Relaxed structures: Ca3SnSe4

In Ca3SnSe4, every Ca atom was replaced by Mg, Sr or Pb. Each began in the structure of Ca3SnSe4, and the atoms and the lattice relaxed within its symmetry.

Ca3SnSe4 (Cmmm), relaxed in TM (VASP):
{"group": "Cmmm", "cell": {"a": 8.428, "b": 11.892, "c": 4.195}, "sites": [["Ca", "2a", 0, 0, 0], ["Ca", "4f", 0.25, 0.25, 0.5], ["Se", "4h", 0.2455, 0, 0.5], ["Se", "4i", 0, 0.2482, 0], ["Sn", "2b", 0, 0.5, 0]]}

Ca3SnSe4 (Cmmm), relaxed in optB88-vdW (SIESTA):
{"group": "Cmmm", "cell": {"a": 8.504, "b": 12.008, "c": 4.236}, "sites": [["Ca", "2a", 0, 0, 0], ["Ca", "4f", 0.25, 0.25, 0.5], ["Se", "4h", 0.2418, 0, 0.5], ["Se", "4i", 0, 0.2462, 0], ["Sn", "2b", 0, 0.5, 0]]}

Mg3SnSe4 (Cmmm), relaxed in r2SCAN (VASP):
{"group": "Cmmm", "cell": {"a": 7.998, "b": 11.264, "c": 3.978}, "sites": [["Mg", "2a", 0, 0, 0], ["Mg", "4f", 0.25, 0.25, 0.5], ["Se", "4h", 0.231, 0, 0.5], ["Se", "4i", 0, 0.2408, 0], ["Sn", "2b", 0, 0.5, 0]]}

Mg3SnSe4 (Cmmm), relaxed in PBEsol (VASP):
{"group": "Cmmm", "cell": {"a": 7.95, "b": 11.2, "c": 3.961}, "sites": [["Mg", "2a", 0, 0, 0], ["Mg", "4f", 0.25, 0.25, 0.5], ["Se", "4h", 0.2317, 0, 0.5], ["Se", "4i", 0, 0.241, 0], ["Sn", "2b", 0, 0.5, 0]]}

Mg3SnSe4 (Cmmm), relaxed in TM (VASP):
{"group": "Cmmm", "cell": {"a": 7.951, "b": 11.192, "c": 3.95}, "sites": [["Mg", "2a", 0, 0, 0], ["Mg", "4f", 0.25, 0.25, 0.5], ["Se", "4h", 0.2308, 0, 0.5], ["Se", "4i", 0, 0.2407, 0], ["Sn", "2b", 0, 0.5, 0]]}

Mg3SnSe4 (Cmmm), relaxed in optB88-vdW (SIESTA):
{"group": "Cmmm", "cell": {"a": 8.095, "b": 11.399, "c": 4.027}, "sites": [["Mg", "2a", 0, 0, 0], ["Mg", "4f", 0.25, 0.25, 0.5], ["Se", "4h", 0.2295, 0, 0.5], ["Se", "4i", 0, 0.24, 0], ["Sn", "2b", 0, 0.5, 0]]}

Sr3SnSe4 (Cmmm), relaxed in PBEsol (VASP):
{"group": "Cmmm", "cell": {"a": 8.719, "b": 12.318, "c": 4.351}, "sites": [["Se", "4h", 0.2459, 0.5, 0.5], ["Se", "4i", 0, 0.2522, 0], ["Sn", "2b", 0, 0.5, 0], ["Sr", "2a", 0, 0, 0], ["Sr", "4f", 0.25, 0.25, 0.5]]}

Sr3SnSe4 (Cmmm), relaxed in TM (VASP):
{"group": "Cmmm", "cell": {"a": 8.761, "b": 12.377, "c": 4.374}, "sites": [["Se", "4h", 0.2457, 0.5, 0.5], ["Se", "4i", 0, 0.2524, 0], ["Sn", "2b", 0, 0.5, 0], ["Sr", "2a", 0, 0, 0], ["Sr", "4f", 0.25, 0.25, 0.5]]}

Sr3SnSe4 (Cmmm), relaxed in optB88-vdW (SIESTA):
{"group": "Cmmm", "cell": {"a": 8.841, "b": 12.503, "c": 4.42}, "sites": [["Se", "4h", 0.2495, 0.5, 0.5], ["Se", "4i", 0, 0.2503, 0], ["Sn", "2b", 0, 0.5, 0], ["Sr", "2a", 0, 0, 0], ["Sr", "4f", 0.25, 0.25, 0.5]]}

Pb3SnSe4 (Cmmm), relaxed in TM (VASP):
{"group": "Cmmm", "cell": {"a": 8.621, "b": 12.183, "c": 4.307}, "sites": [["Pb", "2a", 0, 0, 0], ["Pb", "4f", 0.25, 0.25, 0.5], ["Se", "4h", 0.2439, 0.5, 0.5], ["Se", "4i", 0, 0.2532, 0], ["Sn", "2b", 0, 0.5, 0]]}

Pb3SnSe4 (Cmmm), relaxed in optB88-vdW (SIESTA):
{"group": "Cmmm", "cell": {"a": 8.797, "b": 12.438, "c": 4.397}, "sites": [["Pb", "2a", 0, 0, 0], ["Pb", "4f", 0.25, 0.25, 0.5], ["Se", "4h", 0.2457, 0.5, 0.5], ["Se", "4i", 0, 0.2521, 0], ["Sn", "2b", 0, 0.5, 0]]}

Pb3SnSe4 (Cmmm), held on the lattice of Ca3SnSe4, relaxed in r2SCAN (VASP):
{"group": "Cmmm", "cell": {"a": 8.479, "b": 11.973, "c": 4.223}, "sites": [["Pb", "2a", 0, 0, 0], ["Pb", "4f", 0.25, 0.25, 0.5], ["Se", "4h", 0.2441, 0.5, 0.5], ["Se", "4i", 0, 0.253, 0], ["Sn", "2b", 0, 0.5, 0]]}

Pb3SnSe4 (Cmmm), held on the lattice of Ca3SnSe4, relaxed in PBEsol (VASP):
{"group": "Cmmm", "cell": {"a": 8.387, "b": 11.84, "c": 4.174}, "sites": [["Pb", "2a", 0, 0, 0], ["Pb", "4f", 0.25, 0.25, 0.5], ["Se", "4h", 0.244, 0.5, 0.5], ["Se", "4i", 0, 0.2531, 0], ["Sn", "2b", 0, 0.5, 0]]}

Pb3SnSe4 (Cmmm), held on the lattice of Ca3SnSe4, relaxed in TM (VASP):
{"group": "Cmmm", "cell": {"a": 8.429, "b": 11.892, "c": 4.194}, "sites": [["Pb", "2a", 0, 0, 0], ["Pb", "4f", 0.25, 0.25, 0.5], ["Se", "4h", 0.2433, 0.5, 0.5], ["Se", "4i", 0, 0.2535, 0], ["Sn", "2b", 0, 0.5, 0]]}

Pb3SnSe4 (Cmmm), held on the lattice of Ca3SnSe4, relaxed in optB88-vdW (SIESTA):
{"group": "Cmmm", "cell": {"a": 8.504, "b": 12.009, "c": 4.236}, "sites": [["Pb", "2a", 0, 0, 0], ["Pb", "4f", 0.25, 0.25, 0.5], ["Se", "4h", 0.2451, 0.5, 0.5], ["Se", "4i", 0, 0.2525, 0], ["Sn", "2b", 0, 0.5, 0]]}
